Co3NiCu3Ag (P-6m2)

This crystal was derived from Co3NiCu3Zn (P-6m2; itself made from Pd3Ni by substitution) by replacing Zn by Ag.

GPAW relaxed the cell in PBEsol, with GPAW's PBE PAW data sets, plane waves to 650 eV, Gaussian smearing of 0.1 eV. That geometry also served for LAK (VASP). A copy was also relaxed with the machine-learned potential PET-OMat-S.

Computing times, on virtual CPUs of a shared server
Method | k-points | One run
PBEsol (GPAW) | 9×9×10 | 4.6 min on 8 CPUs
LAK (VASP) | 9×9×10 | not given
PET-OMat-S | n/a | under 1 s on 1 CPU
One run is the wall time to compute the 8-atom cell from scratch, at fixed geometry with those k-points, plus any analysis of its bands, orbitals and charges, which differs between methods.

The density of states is a broadened average over interpolated bands, and can be 20% or more from the value at the Fermi level itself. The spins were started parallel, and another order may lie lower.

The crystal is hexagonal, P-6m2 (No. 187), with a = 5.079 Å, c = 4.170 Å. Its sites are Co 3j (0.5035, 0.0071, 0); Ni 1f (2/3, 1/3, 1/2); Cu 3k (0.1724, 0.3449, 1/2); Ag 1a (0, 0, 0).

At 0 K, PET-OMat-S finds no imaginary vibration in a supercell of 64 atoms. In PBEsol it is unstable against its elements.

Property | PBEsol | PET-OMat-S | LAK
Formation energy (eV/atom) | 0.223 | 0.222 | n/a
Spin moment per atom (μB) | 0.67 | n/a | 0.78
Volume per atom (Å³) | 11.65 | 12.10 | n/a
Bulk modulus (GPa) | n/a | 153 | n/a
Density of states at E_F (states/eV per atom) | 0.83 | n/a | 0.59

It has no band gap in PBEsol, and the states at the Fermi level are mainly Co d.